Relaxed structures: Mg3ZnO4

The amount of Ag in Mg3ZnO4 was varied, by putting it in place of one Mg atom (site 2 of 6) in cells of 48 and 16 atoms. In each cell the atoms and the lattice relaxed.

Ag substituting for Mg (site 2 of 6) in Mg3ZnO4 (R3m), 5.56% Ag, spin-polarized, relaxed in r2SCAN (VASP):
48
Lattice="-4.4799 -2.5865 0.0001 4.4772 -2.5817 0 1.493 0.862 19.8907" pbc="T T T"
Mg -1.516 -2.592 0.029
Mg 1.512 -2.571 0.017
Mg -0.017 -0.015 0.029
O 1.477 -4.307 1.247
O -0.008 -1.734 1.247
O 2.982 -1.723 1.208
Mg -0.002 -3.445 2.52
Mg -1.499 -0.87 2.527
Mg 1.483 -0.862 2.527
O -2.989 -1.727 3.824
O -0.004 -1.724 3.824
O 2.981 -1.723 3.803
Mg -1.497 -2.586 5.024
Mg 1.488 -2.586 5.023
Mg -0.003 -0.002 5.024
O -0.007 -3.448 6.205
O 2.981 -3.444 6.206
O 1.491 -0.863 6.206
Zn 1.486 -4.307 7.47
Zn -0.004 -1.726 7.47
Zn 2.98 -1.724 7.472
O -1.499 -2.586 8.718
O 1.487 -2.586 8.719
O -0.004 -0.003 8.718
Zn -0.008 -3.449 9.966
Zn -1.498 -0.865 9.967
Zn 1.488 -0.863 9.967
O 1.481 -4.308 11.228
O -0.007 -1.73 11.228
O 2.982 -1.723 11.227
Mg -1.504 -2.587 12.408
Mg 1.49 -2.584 12.412
Mg -0.007 -0.008 12.408
O -0.004 -3.447 13.638
O 2.973 -3.444 13.605
O 1.487 -0.87 13.605
Mg -3.001 -1.739 14.824
Mg -0.02 -1.728 14.824
Mg 3.006 -1.709 14.836
O -1.583 -2.547 16.004
O 1.571 -2.537 16.017
O -0.012 -0.095 16.004
Ag 0.137 -3.365 17.371
Mg -1.426 -0.869 17.372
Mg 1.52 -0.799 17.372
O -1.585 -2.548 18.74
O 1.57 -2.538 18.726
O -0.014 -0.097 18.74

Ag substituting for Mg (site 2 of 6) in Mg3ZnO4 (R3m), 5.56% Ag, spin-polarized, relaxed in PBEsol (VASP):
48
Lattice="-4.4902 -2.5924 -0.0003 4.4874 -2.5876 0.0002 1.4979 0.8648 19.9142" pbc="T T T"
Mg -1.518 -2.601 0.027
Mg 1.515 -2.577 0.016
Mg -0.02 -0.013 0.027
O 2.987 -1.728 1.215
O 1.48 -4.317 1.25
O -0.009 -1.738 1.25
Mg -0.001 -3.453 2.527
Mg -1.502 -0.871 2.534
Mg 1.487 -0.863 2.534
O -2.994 -1.73 3.834
O -0.002 -1.727 3.834
O 2.99 -1.726 3.815
Mg -1.499 -2.591 5.038
Mg 1.493 -2.59 5.039
Mg -0.001 -0.001 5.038
O -0.005 -3.455 6.223
O 2.989 -3.451 6.223
O 1.496 -0.864 6.223
Zn -2.995 -1.73 7.481
Zn -0.003 -1.728 7.482
Zn 2.99 -1.726 7.483
O -1.501 -2.591 8.726
O 1.493 -2.591 8.727
O -0.002 -0.002 8.726
Zn -0.005 -3.455 9.972
Zn -1.5 -0.866 9.972
Zn 1.492 -0.865 9.972
O 1.486 -4.317 11.23
O -0.006 -1.733 11.23
O 2.99 -1.726 11.229
Mg -1.507 -2.592 12.414
Mg 1.494 -2.589 12.418
Mg -0.006 -0.007 12.414
O -0.003 -3.454 13.647
O 2.981 -3.452 13.618
O 1.491 -0.871 13.618
Mg -3.009 -1.739 14.841
Mg -0.018 -1.735 14.842
Mg 3.015 -1.712 14.853
O -1.583 -2.555 16.024
O 1.572 -2.545 16.037
O -0.012 -0.092 16.024
Ag 0.131 -3.377 17.392
Mg -1.434 -0.87 17.392
Mg 1.522 -0.805 17.392
O 1.57 -2.546 18.746
O -1.586 -2.556 18.76
O -0.013 -0.094 18.76

Ag substituting for Mg (site 2 of 6) in Mg3ZnO4 (R3m), 16.7% Ag, spin-polarized, relaxed in r2SCAN (VASP) (doubtful: the result may have an error that comes from the set-up or the analysis):
16
Lattice="1.5186 2.5987 -0.0021 -1.4913 2.5829 0 -0.0234 -1.7354 20.2293" pbc="T T T"
Mg 0.02 0.022 0.177
O 0.042 3.478 1.388
Mg 0.041 1.756 2.677
O 0.049 3.482 3.969
Mg 0.028 0.026 5.173
O 0.037 1.754 6.351
Zn 0.038 3.476 7.608
O 0.017 0.02 8.852
Zn 0.022 1.745 10.095
O 0.023 3.468 11.352
Mg 0.006 0.014 12.534
O 0.012 1.739 13.737
Mg 0.019 3.465 14.953
O 0.046 0.037 16.076
Ag -0.605 1.383 17.68
O 0.049 0.039 19.285

Ag substituting for Mg (site 2 of 6) in Mg3ZnO4 (R3m), 16.7% Ag, spin-polarized, relaxed in PBEsol (VASP) (doubtful: the result may have an error that comes from the set-up or the analysis):
16
Lattice="1.5237 2.6041 -0.0026 -1.4933 2.5865 0 -0.0274 -1.7401 20.2197" pbc="T T T"
Mg -1.471 2.61 0.162
O 0.045 3.485 1.38
Mg 0.04 1.758 2.671
O 0.046 3.485 3.967
Mg 0.022 0.023 5.176
O 0.034 1.754 6.356
Zn 0.035 3.479 7.61
O 0.013 0.018 8.851
Zn 0.021 1.747 10.09
O 0.024 3.473 11.342
Mg 0.005 0.013 12.527
O 0.012 1.741 13.734
Mg 0.021 3.471 14.956
O 0.05 0.039 16.08
Ag -0.608 1.384 17.67
O 0.053 0.04 19.26
